Trigonal PtPdSi2 from first principles

This crystal was built from PtPdNi2 (Fm-3m) by replacing Ni by Si, then relaxing it anew from a structure of space group R3m.

VASP relaxed the cell in PBEsol, with PBE PAW potentials (Si, Pd, Pt), a 450 eV cutoff, Gaussian smearing of 0.1 eV. That geometry also served for the hybrid HSE06 (VASP). A copy was also relaxed with the machine-learned potential PET-OMat-S.

Computing times, on virtual CPUs of a shared Intel Xeon server
Method | k-points | One run
PBEsol (VASP) | 15×15×15 | not given
r2SCAN (Quantum ESPRESSO) | 15×15×15 | 10 min on 16 CPUs
TM (VASP) | 15×15×15 | not given
HSE06 (VASP) | 12×12×12 | not given
RPA@r2SCAN (VASP) | n/a | not given
PET-OMat-S | n/a | under 1 s on 1 CPU
One run is the wall time to compute the 4-atom cell from scratch, at fixed geometry with those k-points, plus any analysis of its bands, orbitals and charges, which differs between methods. HSE06 (VASP) takes its exact exchange from every second k-point along each axis. The RPA's time for a cell covers about twenty starts of its program, on the primitive cell and several k-meshes, which count as one run.

The Fermi velocity is from interpolated bands, which at times puts it 10 to 20% too low. HSE06 tends to make a metal's bands too wide and its moments too large, so a GGA is often nearer to measurement. The density of states is a broadened average over interpolated bands, and can be 20% or more from the value at the Fermi level itself.

Property | PBEsol | HSE06 | PET-OMat-S
Formation energy (eV/atom) | −0.378 | n/a | −0.326
Volume per atom (Å³) | 14.25 | n/a | 14.83
Bulk modulus (GPa) | n/a | n/a | 142
Density of states at E_F (states/eV per atom) | 0.47 | 0.31 | n/a
Mean Fermi velocity (10⁵ m/s) | 4.4 | 6.0 | n/a

It has no band gap in PBEsol. It has none in HSE06 either.

At 0 K, PET-OMat-S finds no imaginary vibration in a supercell of 64 atoms. The RPA's numerical error is about 5 meV per atom in a crystal with a clear gap and 15 in one without, or at times three times that, so it doesn't resolve smaller differences. In RPA@r2SCAN (VASP), at the PBEsol geometry and so with some strain energy, this crystal's formation energy from the elements is −0.232 eV/atom, and another structure, of space group Fm-3m, lies 48 meV/atom higher.

{"space_group": "R3m (No. 160, hexagonal axes)", "abc_angstrom": [2.925, 2.925, 23.087], "angles": [90, 90, 120], "sites": [["Si", "3a", 0, 0, 0.0008], ["Si", "3a", 0, 0, 0.167], ["Pd", "3a", 0, 0, 0.4184], ["Pt", "3a", 0, 0, 0.5806]]}